Crystal record: Zr2TiRh9 (P-3m1)

Zr2TiRh9 was derived from TiRh3 (Pm-3m) by replacing 66.7% of the Ti by V in an ordered pattern, then replacing V by Zr.

How was it computed?
We optimised the atoms and lattice with plane-wave r2SCAN in our DFT code, keeping the symmetry. We then ran optB86b-vdW (VASP) on the result. For comparison we relaxed it with PBEsol (our DFT code) and the machine-learned potential PET-OMAD-S.

Computing times, on virtual CPUs of a shared AMD EPYC server
Method | k-points | One run
r2SCAN (our DFT code) | 7×7×5 | 76 s on 1 CPU
PBEsol (our DFT code) | 7×7×5 | 45 s on 1 CPU
optB86b-vdW (VASP) | 7×7×5 | not given
r2SCAN+SOC (our DFT code) | 7×7×5 | 1.8 min on 2 CPUs
PET-OMAD-S | n/a | under 1 s on 1 CPU
One run is the wall time to compute the 12-atom cell from scratch, at fixed geometry with those k-points, plus any analysis of its bands, orbitals and charges, which differs between methods.

The density of states is a broadened average over interpolated bands, and can be 20% or more from the value at the Fermi level itself.

Where are the atoms?
data_Zr2TiRh9
_symmetry_space_group_name_H-M 'P-3m1'
_symmetry_Int_Tables_number 164
_cell_length_a 5.51
_cell_length_b 5.51
_cell_length_c 6.742
_cell_angle_alpha 90
_cell_angle_beta 90
_cell_angle_gamma 120
loop_
_atom_site_label
_atom_site_fract_x
_atom_site_fract_y
_atom_site_fract_z
Zr1 0.6667 0.3333 0.3383
Ti1 0 0 0
Rh1 0.164 0.328 0.3266
Rh2 0 0.5 0

What does the calculation predict?
Property | r2SCAN | PBEsol | PET-OMAD-S | optB86b-vdW
Formation energy (eV/atom) | −0.713 | −0.671 | −0.678 | n/a
Volume per atom (Å³) | 14.77 | 14.50 | 14.47 | n/a
Bulk modulus (GPa) | n/a | 245 | 219 | n/a
Density of states within 0.4 eV of E_F (states/eV per atom) | 0.83 | 0.89 | n/a | 0.91
Shear modulus (GPa) | n/a | 130 | 111 | n/a
Debye temperature from elasticity (K) | n/a | 466 | 432 | n/a

It has no band gap in r2SCAN, and the states at the Fermi level are mainly Rh d.

What is known of its stability?
At 0 K, r2SCAN finds no imaginary vibration at the zone centre.